Relaxed structures: Tl4InI5

Films of Tl4InI5 with (010) faces were cut to different thicknesses. Each has the bulk's composition, and bare surfaces. The in-plane lattice was held at the bulk's, and all atoms relaxed.

Tl4InI5 (Immm), relaxed in PBEsol:
{"group": "Immm", "cell": {"a": 4.857, "b": 6.87, "c": 24.283}, "sites": [["I", "2d", 0, 0.5, 0], ["I", "4j", 0, 0.5, 0.2005], ["I", "4j", 0, 0.5, 0.4015], ["In", "2a", 0, 0, 0], ["Tl", "4i", 0, 0, 0.1991], ["Tl", "4i", 0, 0, 0.3999]]}

Tl4InI5 (Immm), relaxed in r2SCAN:
{"group": "Immm", "cell": {"a": 4.977, "b": 7.038, "c": 24.878}, "sites": [["I", "2d", 0, 0.5, 0], ["I", "4j", 0, 0.5, 0.2004], ["I", "4j", 0, 0.5, 0.4013], ["In", "2a", 0, 0, 0], ["Tl", "4i", 0, 0, 0.1992], ["Tl", "4i", 0, 0, 0.4]]}

Tl4InI5 (Immm), relaxed in r2SCAN+rVV10:
{"group": "Immm", "cell": {"a": 4.909, "b": 6.94, "c": 24.528}, "sites": [["I", "2d", 0, 0.5, 0], ["I", "4j", 0, 0.5, 0.2005], ["I", "4j", 0, 0.5, 0.4013], ["In", "2a", 0, 0, 0], ["Tl", "4i", 0, 0, 0.1991], ["Tl", "4i", 0, 0, 0.3999]]}

The (010) surface of Tl4InI5 (Immm), 3.4 Å film, relaxed in HSE06:
10
Lattice="25.0768 0 0 0 5.0163 0 0 0 13" pbc="T T F"
I 0 0 6.5
I 5.035 0 6.5
I 10.071 0 6.5
I 15.006 0 6.5
I 20.042 0 6.5
Tl 2.517 2.508 6.5
Tl 7.549 2.508 6.5
In 12.538 2.508 6.5
Tl 17.527 2.508 6.5
Tl 22.56 2.508 6.5

The (010) surface of Tl4InI5 (Immm), 3.4 Å film, relaxed in PBEsol:
10
Lattice="24.282 0 0 0 4.8571 0 0 0 13" pbc="T T F"
I 0 0 6.5
I 4.876 0 6.5
I 9.755 0 6.5
I 14.527 0 6.5
I 19.406 0 6.5
Tl 2.437 2.429 6.5
Tl 7.312 2.429 6.5
In 12.141 2.429 6.5
Tl 16.97 2.429 6.5
Tl 21.845 2.429 6.5

The (010) surface of Tl4InI5 (Immm), 3.4 Å film, relaxed in r2SCAN:
10
Lattice="24.8763 0 0 0 4.977 0 0 0 13" pbc="T T F"
I 0 0 6.5
I 4.995 0 6.5
I 9.992 0 6.5
I 14.884 0 6.5
I 19.881 0 6.5
Tl 2.497 2.488 6.5
Tl 7.49 2.488 6.5
In 12.438 2.488 6.5
Tl 17.386 2.488 6.5
Tl 22.379 2.488 6.5

The (010) surface of Tl4InI5 (Immm), 3.4 Å film, relaxed in r2SCAN+rVV10:
10
Lattice="24.5298 0 0 0 4.9084 0 0 0 13" pbc="T T F"
I 0 0 6.5
I 4.926 0 6.5
I 9.852 0 6.5
I 14.678 0 6.5
I 19.604 0 6.5
Tl 2.462 2.454 6.5
Tl 7.386 2.454 6.5
In 12.265 2.454 6.5
Tl 17.144 2.454 6.5
Tl 22.068 2.454 6.5

The (010) surface of Tl4InI5 (Immm), 6.9 Å film, relaxed in HSE06:
20
Lattice="25.0768 0 0 0 5.0163 0 0 0 16.4335" pbc="T T F"
Tl 2.524 2.508 6.498
Tl 7.551 2.508 6.53
In 12.538 2.508 6.505
Tl 17.526 2.508 6.53
Tl 22.553 2.508 6.498
I 5.02 0 6.598
I 10.05 0 6.644
I 15.027 0 6.644
I 20.057 0 6.598
I 0 0 6.701
I 12.538 2.508 9.732
I 2.489 2.508 9.789
I 7.518 2.508 9.836
I 17.559 2.508 9.836
I 22.588 2.508 9.789
In 0 0 9.928
Tl 4.987 0 9.904
Tl 10.014 0 9.936
Tl 15.063 0 9.936
Tl 20.09 0 9.904

The (010) surface of Tl4InI5 (Immm), 6.9 Å film, relaxed in PBEsol:
20
Lattice="24.282 0 0 0 4.8571 0 0 0 16.4335" pbc="T T F"
Tl 2.441 2.429 6.509
Tl 7.316 2.429 6.549
In 12.141 2.429 6.526
Tl 16.966 2.429 6.549
Tl 21.841 2.429 6.509
I 4.866 0 6.645
I 19.416 0 6.645
I 0 0 6.731
I 9.743 0 6.695
I 14.539 0 6.695
I 2.398 2.429 9.739
I 12.141 2.429 9.703
I 21.884 2.429 9.739
I 7.275 2.429 9.788
I 17.007 2.429 9.788
In 0 0 9.908
Tl 4.825 0 9.884
Tl 9.7 0 9.924
Tl 14.582 0 9.924
Tl 19.457 0 9.884

The (010) surface of Tl4InI5 (Immm), 6.9 Å film, relaxed in r2SCAN:
20
Lattice="24.8763 0 0 0 4.977 0 0 0 16.4335" pbc="T T F"
Tl 2.504 2.488 6.46
Tl 7.495 2.488 6.503
In 12.438 2.488 6.472
Tl 17.381 2.488 6.503
Tl 22.372 2.488 6.46
I 4.982 0 6.644
I 19.894 0 6.644
I 9.972 0 6.708
I 14.904 0 6.708
I 0 0 6.768
I 2.466 2.488 9.725
I 12.438 2.488 9.665
I 22.411 2.488 9.725
I 7.456 2.488 9.789
I 17.42 2.488 9.789
Tl 4.943 0 9.931
Tl 19.934 0 9.931
In 0 0 9.962
Tl 9.934 0 9.973
Tl 14.942 0 9.973

The (010) surface of Tl4InI5 (Immm), 6.9 Å film, relaxed in r2SCAN+rVV10:
20
Lattice="24.5298 0 0 0 4.9084 0 0 0 16.4335" pbc="T T F"
Tl 2.464 2.454 6.431
In 12.265 2.454 6.436
Tl 22.066 2.454 6.431
Tl 7.392 2.454 6.476
Tl 17.138 2.454 6.476
I 4.912 0 6.69
I 19.617 0 6.69
I 0 0 6.815
I 9.838 0 6.754
I 14.692 0 6.754
I 12.265 2.454 9.618
I 2.427 2.454 9.68
I 7.352 2.454 9.744
I 17.177 2.454 9.744
I 22.103 2.454 9.68
In 0 0 9.998
Tl 4.873 0 9.957
Tl 9.801 0 10.003
Tl 14.729 0 10.003
Tl 19.657 0 9.957

The (010) surface of Tl4InI5 (Immm), 10.3 Å film, relaxed in HSE06:
30
Lattice="25.0768 0 0 0 5.0163 0 0 0 19.867" pbc="T T F"
I 5.027 0 6.441
I 20.05 0 6.441
I 0 0 6.466
I 10.063 0 6.458
I 15.013 0 6.458
Tl 2.513 2.508 6.489
Tl 7.544 2.508 6.481
In 12.538 2.508 6.519
Tl 17.532 2.508 6.481
Tl 22.564 2.508 6.489
In 0 0 9.934
Tl 4.999 0 9.934
Tl 10.018 0 9.934
Tl 15.058 0 9.934
Tl 20.078 0 9.934
I 2.487 2.508 9.934
I 7.516 2.508 9.934
I 12.538 2.508 9.934
I 17.561 2.508 9.934
I 22.59 2.508 9.934
In 12.538 2.508 13.348
I 0 0 13.401
I 5.027 0 13.426
I 10.063 0 13.409
I 15.013 0 13.409
I 20.05 0 13.426
Tl 2.513 2.508 13.378
Tl 7.544 2.508 13.386
Tl 17.532 2.508 13.386
Tl 22.564 2.508 13.378

The (010) surface of Tl4InI5 (Immm), 10.3 Å film, relaxed in PBEsol:
30
Lattice="24.282 0 0 0 4.8571 0 0 0 19.867" pbc="T T F"
I 4.87 0 6.537
I 9.75 0 6.55
I 14.532 0 6.55
I 19.412 0 6.537
I 0 0 6.566
Tl 2.436 2.429 6.586
Tl 7.31 2.429 6.588
In 12.141 2.429 6.623
Tl 16.972 2.429 6.588
Tl 21.846 2.429 6.586
In 0 0 9.934
Tl 4.832 0 9.934
Tl 9.698 0 9.934
Tl 14.584 0 9.934
Tl 19.45 0 9.934
I 2.4 2.429 9.934
I 7.273 2.429 9.934
I 12.141 2.429 9.934
I 17.009 2.429 9.934
I 21.882 2.429 9.934
In 12.141 2.429 13.244
I 0 0 13.301
I 4.87 0 13.33
I 9.75 0 13.317
I 14.532 0 13.317
I 19.412 0 13.33
Tl 2.436 2.429 13.281
Tl 7.31 2.429 13.279
Tl 16.972 2.429 13.279
Tl 21.846 2.429 13.281

The (010) surface of Tl4InI5 (Immm), 10.3 Å film, relaxed in r2SCAN:
30
Lattice="24.8763 0 0 0 4.977 0 0 0 19.867" pbc="T T F"
I 0 0 6.498
I 4.988 0 6.471
I 9.984 0 6.491
I 14.892 0 6.491
I 19.888 0 6.471
Tl 2.494 2.488 6.511
Tl 7.486 2.488 6.506
In 12.438 2.488 6.549
Tl 17.39 2.488 6.506
Tl 22.382 2.488 6.511
In 0 0 9.934
Tl 4.954 0 9.934
Tl 9.933 0 9.934
Tl 14.943 0 9.934
Tl 19.922 0 9.934
I 2.465 2.488 9.934
I 7.452 2.488 9.934
I 12.438 2.488 9.934
I 17.424 2.488 9.934
I 22.411 2.488 9.934
In 12.438 2.488 13.318
I 0 0 13.369
I 4.988 0 13.396
I 9.984 0 13.376
I 14.892 0 13.376
I 19.888 0 13.396
Tl 2.494 2.488 13.356
Tl 7.486 2.488 13.361
Tl 17.39 2.488 13.361
Tl 22.382 2.488 13.356

The (010) surface of Tl4InI5 (Immm), 10.3 Å film, relaxed in r2SCAN+rVV10:
30
Lattice="24.5298 0 0 0 4.9084 0 0 0 19.867" pbc="T T F"
I 0 0 6.535
I 4.92 0 6.506
I 9.846 0 6.526
I 14.684 0 6.526
I 19.61 0 6.506
Tl 2.46 2.454 6.536
Tl 7.383 2.454 6.536
Tl 17.147 2.454 6.536
Tl 22.07 2.454 6.536
In 12.265 2.454 6.567
In 0 0 9.934
Tl 4.883 0 9.934
Tl 9.795 0 9.934
Tl 14.735 0 9.934
Tl 19.647 0 9.934
I 2.429 2.454 9.934
I 7.346 2.454 9.934
I 12.265 2.454 9.934
I 17.184 2.454 9.934
I 22.101 2.454 9.934
I 0 0 13.332
I 9.846 0 13.341
I 14.684 0 13.341
Tl 2.46 2.454 13.331
Tl 7.383 2.454 13.331
In 12.265 2.454 13.3
Tl 17.147 2.454 13.331
Tl 22.07 2.454 13.331
I 4.92 0 13.361
I 19.61 0 13.361

The (010) surface of Tl4InI5 (Immm), 13.7 Å film, relaxed in HSE06:
40
Lattice="25.0768 0 0 0 5.0163 0 0 0 23.3005" pbc="T T F"
I 5.023 0 6.424
I 20.054 0 6.424
Tl 2.537 2.508 6.382
Tl 7.56 2.508 6.407
In 12.538 2.508 6.376
Tl 17.517 2.508 6.407
Tl 22.54 2.508 6.382
I 0 0 6.518
I 10.051 0 6.465
I 15.026 0 6.465
I 2.487 2.508 9.74
I 12.538 2.508 9.662
I 22.59 2.508 9.74
In 0 0 9.819
Tl 5.004 0 9.831
Tl 20.073 0 9.831
I 7.521 2.508 9.778
I 17.555 2.508 9.778
Tl 10.039 0 9.853
Tl 15.038 0 9.853
Tl 2.499 2.508 13.447
Tl 22.578 2.508 13.447
I 5.017 0 13.522
I 20.06 0 13.522
Tl 7.535 2.508 13.469
In 12.538 2.508 13.482
Tl 17.542 2.508 13.469
I 0 0 13.639
I 10.052 0 13.561
I 15.025 0 13.561
I 2.488 2.508 16.836
I 12.538 2.508 16.783
I 22.589 2.508 16.836
In 0 0 16.925
Tl 4.979 0 16.894
Tl 10.002 0 16.919
Tl 15.075 0 16.919
Tl 20.098 0 16.894
I 7.516 2.508 16.877
I 17.561 2.508 16.877

The (010) surface of Tl4InI5 (Immm), 13.7 Å film, relaxed in PBEsol:
40
Lattice="24.282 0 0 0 4.8571 0 0 0 23.3005" pbc="T T F"
Tl 2.445 2.429 6.524
In 12.141 2.429 6.54
Tl 21.837 2.429 6.524
I 4.867 0 6.584
I 9.744 0 6.626
I 14.538 0 6.626
I 19.415 0 6.584
Tl 7.319 2.429 6.553
Tl 16.963 2.429 6.553
I 0 0 6.678
I 2.398 2.429 9.812
I 7.277 2.429 9.848
I 12.141 2.429 9.774
I 17.005 2.429 9.848
I 21.884 2.429 9.812
In 0 0 9.941
Tl 4.836 0 9.917
Tl 9.712 0 9.949
Tl 14.57 0 9.949
Tl 19.446 0 9.917
Tl 2.429 2.429 13.352
Tl 7.305 2.429 13.384
In 12.141 2.429 13.359
Tl 16.977 2.429 13.384
Tl 21.853 2.429 13.352
I 0 0 13.526
I 4.864 0 13.453
I 9.743 0 13.489
I 14.539 0 13.489
I 19.418 0 13.453
I 12.141 2.429 16.623
Tl 4.822 0 16.748
Tl 19.46 0 16.748
I 2.397 2.429 16.674
I 7.274 2.429 16.717
I 17.008 2.429 16.717
I 21.885 2.429 16.674
In 0 0 16.76
Tl 9.696 0 16.777
Tl 14.586 0 16.777

The (010) surface of Tl4InI5 (Immm), 13.7 Å film, relaxed in r2SCAN:
40
Lattice="24.8763 0 0 0 4.977 0 0 0 23.3005" pbc="T T F"
Tl 2.52 2.488 6.381
Tl 7.506 2.488 6.425
In 12.438 2.488 6.363
Tl 17.37 2.488 6.425
Tl 22.356 2.488 6.381
I 4.983 0 6.487
I 9.971 0 6.548
I 14.906 0 6.548
I 19.893 0 6.487
I 0 0 6.617
I 12.438 2.488 9.603
I 2.467 2.488 9.713
I 22.41 2.488 9.713
I 7.464 2.488 9.776
I 17.413 2.488 9.776
In 0 0 9.867
Tl 4.963 0 9.874
Tl 9.966 0 9.914
Tl 14.91 0 9.914
Tl 19.913 0 9.874
Tl 2.472 2.488 13.387
Tl 7.475 2.488 13.427
In 12.438 2.488 13.433
Tl 17.402 2.488 13.427
Tl 22.404 2.488 13.387
I 4.975 0 13.524
I 19.902 0 13.524
I 9.971 0 13.587
I 14.905 0 13.587
I 0 0 13.697
I 12.438 2.488 16.684
I 2.467 2.488 16.753
I 7.455 2.488 16.814
I 17.421 2.488 16.814
I 22.409 2.488 16.753
In 0 0 16.938
Tl 4.932 0 16.876
Tl 9.918 0 16.919
Tl 14.959 0 16.919
Tl 19.944 0 16.876

The (010) surface of Tl4InI5 (Immm), 13.7 Å film, relaxed in r2SCAN+rVV10:
40
Lattice="24.5298 0 0 0 4.9084 0 0 0 23.3005" pbc="T T F"
Tl 2.477 2.454 6.407
In 12.265 2.454 6.37
Tl 22.053 2.454 6.407
Tl 7.402 2.454 6.457
Tl 17.128 2.454 6.457
I 4.913 0 6.575
I 9.838 0 6.642
I 14.692 0 6.642
I 19.617 0 6.575
I 0 0 6.731
I 12.265 2.454 9.598
I 2.43 2.454 9.716
I 22.1 2.454 9.716
I 7.362 2.454 9.786
I 17.167 2.454 9.786
Tl 4.894 0 9.938
Tl 19.636 0 9.938
In 0 0 9.969
Tl 9.833 0 9.986
Tl 14.697 0 9.986
Tl 2.432 2.454 13.315
In 12.265 2.454 13.331
Tl 22.098 2.454 13.315
Tl 7.371 2.454 13.363
Tl 17.159 2.454 13.363
I 4.902 0 13.514
I 19.627 0 13.514
I 9.835 0 13.584
I 14.695 0 13.584
I 0 0 13.702
I 12.265 2.454 16.569
I 2.427 2.454 16.659
I 7.352 2.454 16.726
I 17.178 2.454 16.726
I 22.103 2.454 16.659
Tl 4.863 0 16.844
Tl 19.667 0 16.844
In 0 0 16.931
Tl 9.788 0 16.894
Tl 14.742 0 16.894
